Relaxed structures from a DFT study of Mg on In's site in ZnInGaO4 (R3m)

They can include metastable forms and reference structures, such as a clean host or a free molecule. Learned potentials proposed many of the starting structures, and made any amorphous part.

A periodic cell (Ga9In8MgO36Zn9, charge -1), relaxed in DD-RSH-CAM:
63
Lattice="-4.966 -8.6013 0 4.966 -8.6013 0 -1.6553 -4.7785 8.5883" pbc="T T T"
Zn -0.001 -17.198 0.018
O 0.006 -15.275 0.576
O -1.647 -12.418 0.571
O 1.655 -12.42 0.582
O -3.299 -9.56 0.573
O 0.002 -9.562 0.572
O 3.303 -9.564 0.577
O -1.657 -6.686 0.562
O 1.657 -6.687 0.565
O -0.002 -3.817 0.561
O 0.005 -17.201 2.459
O -1.657 -14.332 2.503
O 1.667 -14.333 2.517
Ga -1.65 -12.421 2.535
Ga 1.662 -12.424 2.535
O -3.308 -11.474 2.501
O 0.005 -11.466 2.53
O 3.319 -11.473 2.517
Ga 0.004 -9.556 2.536
O -1.645 -8.594 2.502
O 1.655 -8.595 2.505
Ga -1.652 -6.685 2.526
Ga 1.658 -6.687 2.53
O 0.004 -5.732 2.489
Ga 0.001 -3.821 2.525
Ga 0.007 -15.292 2.56
Ga -3.309 -9.553 2.559
Ga 3.319 -9.556 2.561
O -1.642 -18.149 4.473
O -3.319 -15.281 4.469
O 0.002 -15.301 4.472
O -4.961 -12.435 4.468
O -1.659 -12.424 4.48
O 1.665 -12.424 4.484
O -3.315 -9.551 4.469
O 0.003 -9.548 4.482
O -1.64 -6.681 4.469
Mg 0.001 -17.198 5.536
In -1.637 -14.362 5.533
In 1.643 -14.362 5.537
In 0.003 -11.468 5.528
In -3.331 -11.437 5.536
In 3.334 -11.439 5.538
In -1.689 -8.593 5.535
In 1.693 -8.595 5.533
In -0.002 -5.727 5.554
O -1.65 -16.244 6.578
O -3.305 -13.374 6.588
O -0.001 -13.37 6.595
O -4.964 -10.498 6.578
O -1.65 -10.51 6.589
O 1.651 -10.509 6.592
O -3.318 -7.645 6.578
O 0.002 -7.645 6.587
O -1.66 -4.771 6.6
Zn -0.004 -19.101 8.539
Zn -1.644 -16.249 8.535
Zn 1.645 -16.244 8.539
Zn -3.302 -19.11 8.583
Zn -3.31 -13.38 8.576
Zn 0.005 -13.384 8.584
Zn -1.657 -10.508 8.576
Zn 0.004 -7.64 8.575

A periodic cell (Ga9In8MgO36Zn9, net moment 1 μB), relaxed in DD-RSH-CAM:
63
Lattice="-4.966 -8.6013 0 4.966 -8.6013 0 -1.6553 -4.7785 8.5883" pbc="T T T"
Zn 1.663 -8.603 0.008
Zn 1.664 -14.334 0.209
O -1.649 -12.408 0.545
O -0.02 -15.294 0.58
O 1.663 -12.401 0.567
O 0.002 -9.55 0.574
O 3.319 -9.57 0.581
O -3.309 -9.549 0.584
O -1.627 -6.709 0.587
O 1.651 -6.687 0.562
O -0.009 -3.813 0.565
O 1.673 -14.329 2.449
O 0.003 -17.186 2.517
Ga -0.014 -15.275 2.538
O -1.668 -14.32 2.483
Ga -1.643 -12.417 2.5
Ga 1.655 -12.407 2.523
O -3.303 -11.468 2.535
O 0.005 -11.46 2.504
Ga 0.007 -9.555 2.54
O -1.656 -8.61 2.545
O 1.673 -8.602 2.527
Ga 1.66 -6.685 2.529
O 0.009 -5.729 2.515
Ga 0.001 -3.82 2.515
O 3.313 -11.467 2.56
Ga -3.321 -9.55 2.562
Ga 3.33 -9.556 2.559
Ga -1.634 -6.699 2.551
O 0.008 -15.222 4.439
O -1.574 -18.157 4.52
O -3.305 -15.282 4.476
O -4.96 -12.415 4.478
O -1.619 -12.434 4.456
O 1.629 -12.448 4.459
O -3.385 -9.558 4.515
O 0.009 -9.551 4.489
O -1.657 -6.675 4.477
Mg 0.003 -17.004 5.332
In -3.256 -11.482 5.433
In 3.26 -11.484 5.438
In -1.64 -14.345 5.545
In 0.005 -11.46 5.548
In -1.692 -8.593 5.537
In 1.699 -8.591 5.544
In 0.003 -5.737 5.544
In 1.645 -14.345 5.563
O -1.608 -16.247 6.549
O -3.352 -7.652 6.546
O -3.311 -13.356 6.574
O 0 -13.364 6.602
O -1.668 -10.514 6.573
O 1.671 -10.516 6.574
O -0.005 -7.643 6.585
O -1.653 -4.754 6.579
O -4.966 -10.77 6.757
Zn -1.643 -16.23 8.52
Zn 1.65 -16.237 8.512
Zn -3.306 -13.386 8.571
Zn 3.307 -13.38 8.581
Zn -1.654 -10.511 8.567
Zn 1.648 -10.506 8.568
Zn -0.002 -7.631 8.57

A periodic cell (Ga9In8MgO36Zn9, net moment 1 μB), relaxed in HSE06:
63
Lattice="-4.966 -8.6013 0 4.966 -8.6013 0 -1.6553 -4.7785 8.5883" pbc="T T T"
Zn 1.663 -8.604 0.004
Zn 1.664 -14.325 0.179
O -1.649 -12.408 0.534
O -0.016 -15.291 0.567
O 1.663 -12.396 0.559
O -3.312 -9.551 0.572
O 3.32 -9.566 0.573
O 0 -9.55 0.565
O -1.632 -6.707 0.573
O 1.651 -6.688 0.554
O -0.01 -3.814 0.551
O 1.674 -14.327 2.443
O 0.004 -17.185 2.52
Ga -0.013 -15.273 2.534
O -1.668 -14.321 2.484
Ga -1.643 -12.418 2.496
Ga 1.655 -12.403 2.521
O -3.303 -11.47 2.53
O 0.004 -11.46 2.506
Ga 0.005 -9.555 2.537
O -1.659 -8.61 2.549
O 1.674 -8.604 2.53
Ga -1.635 -6.699 2.545
Ga 1.659 -6.687 2.526
O 0.009 -5.73 2.515
Ga 0.002 -3.821 2.507
O 3.315 -11.467 2.559
Ga -3.321 -9.554 2.556
Ga 3.331 -9.556 2.557
O 0.009 -15.235 4.44
O -1.569 -18.151 4.522
O -3.305 -15.285 4.477
O -4.959 -12.421 4.472
O -1.624 -12.437 4.457
O 1.631 -12.448 4.464
O -3.388 -9.551 4.514
O 0.01 -9.548 4.489
O -1.659 -6.677 4.478
Mg 0.006 -17.018 5.349
In -3.268 -11.476 5.447
In 3.279 -11.479 5.453
In -1.692 -8.601 5.549
In -1.638 -14.345 5.558
In 1.642 -14.35 5.577
In -0.002 -11.457 5.556
In 1.7 -8.598 5.556
In 0.003 -5.732 5.554
O -1.6 -16.254 6.558
O -3.31 -13.353 6.586
O 0 -13.36 6.614
O -1.673 -10.518 6.588
O 1.671 -10.522 6.586
O -3.357 -7.66 6.557
O -0.003 -7.643 6.589
O -1.655 -4.756 6.589
O -4.962 -10.738 6.754
Zn -1.643 -16.23 8.515
Zn 1.65 -16.234 8.509
Zn -3.309 -13.387 8.567
Zn 3.307 -13.378 8.575
Zn -1.654 -10.512 8.564
Zn 1.649 -10.506 8.565
Zn -0.003 -7.632 8.562
